Relaxed structures: SrAl4S7

A uniaxial stress strained SrAl4S7 along [010]. Positive strain is tensile. The atoms and the rest of the lattice relaxed, so that the only stress is the imposed one.

SrAl4S7 (C2/c), relaxed in r2SCAN:
{"group": "C2/c", "cell": {"a": 16.444, "b": 10.891, "c": 6.817, "beta": 106.4}, "sites": [["Al", "8f", 0.1207, 0.44, 0.7741], ["Al", "8f", 0.1723, 0.0881, 0.7794], ["S", "4e", 0, 0.4617, 0.25], ["S", "8f", 0.1148, 0.0519, 0.0348], ["S", "8f", 0.1279, 0.2635, 0.6189], ["S", "8f", 0.1834, 0.4135, 0.1189], ["Sr", "4e", 0, 0.1765, 0.25]]}

SrAl4S7 (C2/c), -2% uniaxial strain along [010], relaxed in r2SCAN:
{"group": "C2/c", "cell": {"a": 16.533, "b": 10.673, "c": 6.832, "beta": 106.31}, "sites": [["Al", "8f", 0.1209, 0.4412, 0.7753], ["Al", "8f", 0.1733, 0.0878, 0.7788], ["S", "4e", 0, 0.4614, 0.25], ["S", "8f", 0.116, 0.0547, 0.0346], ["S", "8f", 0.1287, 0.2643, 0.6141], ["S", "8f", 0.1832, 0.4105, 0.1183], ["Sr", "4e", 0, 0.1746, 0.25]]}

SrAl4S7 (C2/c), -2% uniaxial strain along [010], relaxed in PBEsol:
{"group": "C2/c", "cell": {"a": 16.494, "b": 10.603, "c": 6.765, "beta": 106.77}, "sites": [["Al", "8f", 0.1204, 0.4426, 0.7692], ["Al", "8f", 0.1739, 0.0891, 0.7765], ["S", "4e", 0, 0.4571, 0.25], ["S", "8f", 0.1141, 0.0545, 0.03], ["S", "8f", 0.1306, 0.266, 0.604], ["S", "8f", 0.182, 0.4049, 0.1161], ["Sr", "4e", 0, 0.1704, 0.25]]}

SrAl4S7 (C2/c), -1% uniaxial strain along [010], relaxed in r2SCAN:
{"group": "C2/c", "cell": {"a": 16.488, "b": 10.781, "c": 6.825, "beta": 106.36}, "sites": [["Al", "8f", 0.1208, 0.4406, 0.7747], ["Al", "8f", 0.1728, 0.088, 0.779], ["S", "4e", 0, 0.4615, 0.25], ["S", "8f", 0.1154, 0.0532, 0.0347], ["S", "8f", 0.1283, 0.2639, 0.6165], ["S", "8f", 0.1833, 0.412, 0.1186], ["Sr", "4e", 0, 0.1755, 0.25]]}

SrAl4S7 (C2/c), -1% uniaxial strain along [010], relaxed in PBEsol:
{"group": "C2/c", "cell": {"a": 16.45, "b": 10.711, "c": 6.758, "beta": 106.85}, "sites": [["Al", "8f", 0.1201, 0.442, 0.768], ["Al", "8f", 0.1734, 0.0892, 0.7769], ["S", "4e", 0, 0.4572, 0.25], ["S", "8f", 0.1135, 0.053, 0.0298], ["S", "8f", 0.1304, 0.2655, 0.6062], ["S", "8f", 0.182, 0.4065, 0.1161], ["Sr", "4e", 0, 0.171, 0.25]]}

SrAl4S7 (C2/c), +1% uniaxial strain along [010], relaxed in r2SCAN:
{"group": "C2/c", "cell": {"a": 16.404, "b": 10.999, "c": 6.809, "beta": 106.44}, "sites": [["Al", "8f", 0.1205, 0.4394, 0.7735], ["Al", "8f", 0.1717, 0.0882, 0.7796], ["S", "4e", 0, 0.4621, 0.25], ["S", "8f", 0.1142, 0.0506, 0.0348], ["S", "8f", 0.1275, 0.2631, 0.6212], ["S", "8f", 0.1836, 0.4151, 0.1191], ["Sr", "4e", 0, 0.1772, 0.25]]}

SrAl4S7 (C2/c), +1% uniaxial strain along [010], relaxed in PBEsol:
{"group": "C2/c", "cell": {"a": 16.372, "b": 10.927, "c": 6.744, "beta": 107.04}, "sites": [["Al", "8f", 0.1196, 0.4408, 0.7655], ["Al", "8f", 0.1725, 0.0894, 0.7777], ["S", "4e", 0, 0.4576, 0.25], ["S", "8f", 0.1124, 0.0502, 0.0297], ["S", "8f", 0.1295, 0.2644, 0.6107], ["S", "8f", 0.1821, 0.4098, 0.1159], ["Sr", "4e", 0, 0.1718, 0.25]]}

SrAl4S7 (C2/c), +2% uniaxial strain along [010], relaxed in r2SCAN:
{"group": "C2/c", "cell": {"a": 16.365, "b": 11.108, "c": 6.8, "beta": 106.52}, "sites": [["Al", "8f", 0.1204, 0.4388, 0.7725], ["Al", "8f", 0.1713, 0.0883, 0.7797], ["S", "4e", 0, 0.4625, 0.25], ["S", "8f", 0.1135, 0.0493, 0.0345], ["S", "8f", 0.1271, 0.2626, 0.6234], ["S", "8f", 0.1837, 0.4166, 0.1191], ["Sr", "4e", 0, 0.1776, 0.25]]}

SrAl4S7 (C2/c), +2% uniaxial strain along [010], relaxed in PBEsol:
{"group": "C2/c", "cell": {"a": 16.336, "b": 11.035, "c": 6.736, "beta": 107.16}, "sites": [["Al", "8f", 0.1193, 0.4402, 0.764], ["Al", "8f", 0.1721, 0.0894, 0.7779], ["S", "4e", 0, 0.4579, 0.25], ["S", "8f", 0.1117, 0.0489, 0.0294], ["S", "8f", 0.129, 0.2638, 0.6127], ["S", "8f", 0.1821, 0.4115, 0.1157], ["Sr", "4e", 0, 0.1718, 0.25]]}

SrAl4S7 (C2/c), +2% uniaxial strain along [010], other dimensions held, relaxed in r2SCAN:
{"group": "C2/c", "cell": {"a": 16.443, "b": 11.108, "c": 6.817, "beta": 106.38}, "sites": [["Al", "8f", 0.1203, 0.4388, 0.773], ["Al", "8f", 0.1715, 0.088, 0.7806], ["S", "4e", 0, 0.4629, 0.25], ["S", "8f", 0.114, 0.0492, 0.0355], ["S", "8f", 0.1264, 0.2621, 0.6245], ["S", "8f", 0.1839, 0.4175, 0.1187], ["Sr", "4e", 0, 0.1775, 0.25]]}

SrAl4S7 (C2/c), +2% uniaxial strain along [010], other dimensions held, relaxed in PBEsol:
{"group": "C2/c", "cell": {"a": 16.411, "b": 11.035, "c": 6.753, "beta": 106.94}, "sites": [["Al", "8f", 0.1193, 0.4402, 0.7655], ["Al", "8f", 0.1722, 0.0892, 0.7787], ["S", "4e", 0, 0.4582, 0.25], ["S", "8f", 0.1122, 0.0487, 0.0304], ["S", "8f", 0.1279, 0.2634, 0.6143], ["S", "8f", 0.1825, 0.4124, 0.116], ["Sr", "4e", 0, 0.1719, 0.25]]}
